Relaxed structures: Lu2MoWN6

In Lu2MoWN6, every Lu atom was replaced by In or La. Each began in the structure of Lu2MoWN6, and the atoms and the lattice relaxed within its symmetry.

Lu2MoWN6 (R3), relaxed in r2SCAN (VASP):
{"group": "R3", "cell": {"a": 5.478, "c": 14.121}, "sites": [["Lu", "3a", 0, 0, 0.0104], ["Lu", "3a", 0, 0, 0.5085], ["Mo", "3a", 0, 0, 0.2422], ["N", "9b", 0.0695, 0.7328, 0.7971], ["N", "9b", 0.0725, 0.3361, 0.2979], ["W", "3a", 0, 0, 0.7402]]}

Lu2MoWN6 (R3), relaxed in mBEEF (VASP):
{"group": "R3", "cell": {"a": 5.472, "c": 14.147}, "sites": [["Lu", "3a", 0, 0, 0.4901], ["Lu", "3a", 0, 0, 0.9897], ["Mo", "3a", 0, 0, 0.7573], ["N", "9b", 0.0011, 0.4033, 0.0359], ["N", "9b", 0.0014, 0.6012, 0.5366], ["W", "3a", 0, 0, 0.259]]}

In2MoWN6 (R3), relaxed in PBEsol (VASP):
{"group": "R3", "cell": {"a": 5.367, "c": 14.481}, "sites": [["In", "3a", 0, 0, 0.4876], ["In", "3a", 0, 0, 0.9845], ["Mo", "3a", 0, 0, 0.7582], ["N", "9b", 0.0014, 0.3872, 0.0368], ["N", "9b", 0.0016, 0.6171, 0.5375], ["W", "3a", 0, 0, 0.2607]]}

In2MoWN6 (R3), relaxed in mBEEF (VASP):
{"group": "R3", "cell": {"a": 5.373, "c": 14.748}, "sites": [["In", "3a", 0, 0, 0.0187], ["In", "3a", 0, 0, 0.5158], ["Mo", "3a", 0, 0, 0.2436], ["N", "9b", 0.0015, 0.3836, 0.9616], ["N", "9b", 0.0025, 0.621, 0.4608], ["W", "3a", 0, 0, 0.7409]]}

La2MoWN6 (R3), relaxed in r2SCAN (VASP):
{"group": "R3", "cell": {"a": 5.69, "c": 13.97}, "sites": [["La", "3a", 0, 0, 0.009], ["La", "3a", 0, 0, 0.5101], ["Mo", "3a", 0, 0, 0.7563], ["N", "9b", 0.0001, 0.5539, 0.5303], ["N", "9b", 0.1162, 0.3339, 0.3631], ["W", "3a", 0, 0, 0.2581]]}

La2MoWN6 (R3), relaxed in PBEsol (VASP):
{"group": "R3", "cell": {"a": 5.652, "c": 13.741}, "sites": [["La", "3a", 0, 0, 0.0105], ["La", "3a", 0, 0, 0.5115], ["Mo", "3a", 0, 0, 0.7584], ["N", "9b", 0.0014, 0.4487, 0.0287], ["N", "9b", 0.0025, 0.5559, 0.5291], ["W", "3a", 0, 0, 0.2599]]}

La2MoWN6 (R3), held on the lattice of Lu2MoWN6, relaxed in r2SCAN (VASP):
{"group": "R3", "cell": {"a": 5.478, "c": 14.123}, "sites": [["La", "3a", 0, 0, 0.4893], ["La", "3a", 0, 0, 0.9898], ["Mo", "3a", 0, 0, 0.2421], ["N", "9b", 0.1227, 0.7825, 0.8039], ["N", "9b", 0.1248, 0.339, 0.3041], ["W", "3a", 0, 0, 0.7408]]}

La2MoWN6 (R3), held on the lattice of Lu2MoWN6, relaxed in PBEsol (VASP):
{"group": "R3", "cell": {"a": 5.454, "c": 13.854}, "sites": [["La", "3a", 0, 0, 0.4878], ["La", "3a", 0, 0, 0.9881], ["Mo", "3a", 0, 0, 0.2401], ["N", "9b", 0.121, 0.7795, 0.8052], ["N", "9b", 0.1223, 0.34, 0.3052], ["W", "3a", 0, 0, 0.739]]}
